Relaxed structures: In5P2Bi2Sb

Biaxial strain was applied to In5P2Bi2Sb in the (001) plane. Positive strain is tensile. Indices refer to the conventional cell of the ordered crystal (C2). The atoms and the rest of the lattice relaxed, so that the only stress is the imposed one.

In5P2Bi2Sb (C2), relaxed in SG4 (VASP):
{"group": "C2", "cell": {"a": 14.05, "b": 6.341, "c": 9.944, "beta": 134.64}, "sites": [["Bi", "4c", 0.0945, 0.6495, 0.2863], ["In", "2a", 0, 0.3413, 0], ["In", "4c", 0.1215, 0.9031, 0.8252], ["In", "4c", 0.2035, 0.4277, 0.6215], ["P", "4c", 0.2, 0.1499, 0.0917], ["Sb", "2b", 0, 0.1484, 0.5]]}

In5P2Bi2Sb (C2), -1.5% biaxial strain in the (001) plane, relaxed in r2SCAN (VASP):
{"group": "C2", "cell": {"a": 13.947, "b": 6.281, "c": 9.972, "beta": 133.6}, "sites": [["Bi", "4c", 0.0948, 0.6472, 0.2892], ["In", "2a", 0, 0.3467, 0], ["In", "4c", 0.1208, 0.905, 0.8244], ["In", "4c", 0.2047, 0.4266, 0.6228], ["P", "4c", 0.1999, 0.1491, 0.0922], ["Sb", "2b", 0, 0.1474, 0.5]]}

In5P2Bi2Sb (C2), -1.5% biaxial strain in the (001) plane, relaxed in PBEsol (GPAW):
{"group": "C2", "cell": {"a": 13.831, "b": 6.234, "c": 9.89, "beta": 133.56}, "sites": [["Bi", "4c", 0.0948, 0.6471, 0.2887], ["In", "2a", 0, 0.3455, 0], ["In", "4c", 0.1207, 0.9056, 0.8242], ["In", "4c", 0.2043, 0.4269, 0.6223], ["P", "4c", 0.2003, 0.1492, 0.0925], ["Sb", "2b", 0, 0.147, 0.5]]}

In5P2Bi2Sb (C2), -1.5% biaxial strain in the (001) plane, relaxed in SG4 (VASP):
{"group": "C2", "cell": {"a": 13.839, "b": 6.246, "c": 9.897, "beta": 133.5}, "sites": [["Bi", "4c", 0.095, 0.6472, 0.2879], ["In", "2a", 0, 0.3429, 0], ["In", "4c", 0.1211, 0.9052, 0.825], ["In", "4c", 0.2038, 0.4288, 0.6223], ["P", "4c", 0.2004, 0.1492, 0.0921], ["Sb", "2b", 0, 0.1463, 0.5]]}

In5P2Bi2Sb (C2), -0.75% biaxial strain in the (001) plane, relaxed in r2SCAN (VASP):
{"group": "C2", "cell": {"a": 14.053, "b": 6.329, "c": 9.997, "beta": 134.15}, "sites": [["Bi", "4c", 0.0947, 0.6482, 0.2887], ["In", "2a", 0, 0.3461, 0], ["In", "4c", 0.1209, 0.9041, 0.8245], ["In", "4c", 0.2046, 0.4261, 0.6225], ["P", "4c", 0.1998, 0.1495, 0.092], ["Sb", "2b", 0, 0.1483, 0.5]]}

In5P2Bi2Sb (C2), -0.75% biaxial strain in the (001) plane, relaxed in PBEsol (GPAW):
{"group": "C2", "cell": {"a": 13.936, "b": 6.281, "c": 9.913, "beta": 134.11}, "sites": [["Bi", "4c", 0.0946, 0.6482, 0.2882], ["In", "2a", 0, 0.3449, 0], ["In", "4c", 0.1209, 0.9045, 0.8242], ["In", "4c", 0.2042, 0.4263, 0.6221], ["P", "4c", 0.2001, 0.1496, 0.0922], ["Sb", "2b", 0, 0.148, 0.5]]}

In5P2Bi2Sb (C2), -0.75% biaxial strain in the (001) plane, relaxed in SG4 (VASP):
{"group": "C2", "cell": {"a": 13.944, "b": 6.294, "c": 9.921, "beta": 134.07}, "sites": [["Bi", "4c", 0.0948, 0.6483, 0.2872], ["In", "2a", 0, 0.3422, 0], ["In", "4c", 0.1212, 0.9041, 0.8251], ["In", "4c", 0.2036, 0.4283, 0.6219], ["P", "4c", 0.2002, 0.1496, 0.0919], ["Sb", "2b", 0, 0.1473, 0.5]]}

In5P2Bi2Sb (C2), +0.75% biaxial strain in the (001) plane, relaxed in r2SCAN (VASP):
{"group": "C2", "cell": {"a": 14.15, "b": 6.425, "c": 10.044, "beta": 134.75}, "sites": [["Bi", "4c", 0.094, 0.3495, 0.9007], ["In", "2a", 0, 0.6553, 0], ["In", "4c", 0.1214, 0.0978, 0.418], ["In", "4c", 0.2043, 0.5755, 0.7869], ["P", "4c", 0.1993, 0.8497, 0.307], ["Sb", "2b", 0, 0.8496, 0.5]]}

In5P2Bi2Sb (C2), +0.75% biaxial strain in the (001) plane, relaxed in PBEsol (GPAW):
{"group": "C2", "cell": {"a": 14.023, "b": 6.376, "c": 9.956, "beta": 134.73}, "sites": [["Bi", "4c", 0.0938, 0.3493, 0.9014], ["In", "2a", 0, 0.657, 0], ["In", "4c", 0.1214, 0.0976, 0.4182], ["In", "4c", 0.2039, 0.5752, 0.7866], ["P", "4c", 0.1996, 0.8496, 0.3074], ["Sb", "2b", 0, 0.8497, 0.5]]}

In5P2Bi2Sb (C2), +0.75% biaxial strain in the (001) plane, relaxed in SG4 (VASP):
{"group": "C2", "cell": {"a": 14.033, "b": 6.389, "c": 9.96, "beta": 134.72}, "sites": [["Bi", "4c", 0.0937, 0.3489, 0.9027], ["In", "2a", 0, 0.6601, 0], ["In", "4c", 0.1219, 0.0981, 0.4184], ["In", "4c", 0.2032, 0.5732, 0.7858], ["P", "4c", 0.1997, 0.8496, 0.3079], ["Sb", "2b", 0, 0.8502, 0.5]]}

In5P2Bi2Sb (C2), +1.5% biaxial strain in the (001) plane, relaxed in r2SCAN (VASP):
{"group": "C2", "cell": {"a": 14.049, "b": 6.473, "c": 10.017, "beta": 134.16}, "sites": [["Bi", "4c", 0.1928, 0.6513, 0.0989], ["In", "2a", 0, 0.3442, 0], ["In", "4c", 0.0827, 0.9241, 0.7868], ["In", "4c", 0.2033, 0.4014, 0.5819], ["P", "4c", 0.1077, 0.1506, 0.3069], ["Sb", "2b", 0, 0.6511, 0.5]]}

In5P2Bi2Sb (C2), +1.5% biaxial strain in the (001) plane, relaxed in PBEsol (GPAW):
{"group": "C2", "cell": {"a": 13.922, "b": 6.424, "c": 9.929, "beta": 134.13}, "sites": [["Bi", "4c", 0.192, 0.6515, 0.0982], ["In", "2a", 0, 0.3424, 0], ["In", "4c", 0.0828, 0.9245, 0.7865], ["In", "4c", 0.2031, 0.4016, 0.5817], ["P", "4c", 0.1079, 0.1507, 0.3074], ["Sb", "2b", 0, 0.6511, 0.5]]}

In5P2Bi2Sb (C2), +1.5% biaxial strain in the (001) plane, relaxed in SG4 (VASP):
{"group": "C2", "cell": {"a": 13.926, "b": 6.436, "c": 9.933, "beta": 134.13}, "sites": [["Bi", "4c", 0.1906, 0.6518, 0.0969], ["In", "2a", 0, 0.3395, 0], ["In", "4c", 0.0826, 0.9264, 0.7857], ["In", "4c", 0.2035, 0.4011, 0.5816], ["P", "4c", 0.1083, 0.1506, 0.3079], ["Sb", "2b", 0, 0.6505, 0.5]]}

In5P2Bi2Sb (C2), +1.5% biaxial strain in the (001) plane, other dimensions held, relaxed in r2SCAN (VASP):
{"group": "C2", "cell": {"a": 14.254, "b": 6.473, "c": 10.098, "beta": 134.64}, "sites": [["Bi", "4c", 0.094, 0.3494, 0.9004], ["In", "2a", 0, 0.6547, 0], ["In", "4c", 0.1213, 0.0979, 0.418], ["In", "4c", 0.2044, 0.5761, 0.7869], ["P", "4c", 0.1992, 0.8497, 0.3067], ["Sb", "2b", 0, 0.8492, 0.5]]}

In5P2Bi2Sb (C2), +1.5% biaxial strain in the (001) plane, other dimensions held, relaxed in PBEsol (GPAW):
{"group": "C2", "cell": {"a": 14.137, "b": 6.424, "c": 10.012, "beta": 134.62}, "sites": [["Bi", "4c", 0.0938, 0.3492, 0.9008], ["In", "2a", 0, 0.656, 0], ["In", "4c", 0.1214, 0.0977, 0.4182], ["In", "4c", 0.2041, 0.576, 0.7867], ["P", "4c", 0.1994, 0.8494, 0.307], ["Sb", "2b", 0, 0.8492, 0.5]]}

In5P2Bi2Sb (C2), +1.5% biaxial strain in the (001) plane, other dimensions held, relaxed in SG4 (VASP):
{"group": "C2", "cell": {"a": 14.151, "b": 6.436, "c": 10.017, "beta": 134.62}, "sites": [["Bi", "4c", 0.0939, 0.3491, 0.9017], ["In", "2a", 0, 0.6583, 0], ["In", "4c", 0.1219, 0.0981, 0.4183], ["In", "4c", 0.2038, 0.5744, 0.7859], ["P", "4c", 0.1995, 0.8494, 0.3075], ["Sb", "2b", 0, 0.8499, 0.5]]}
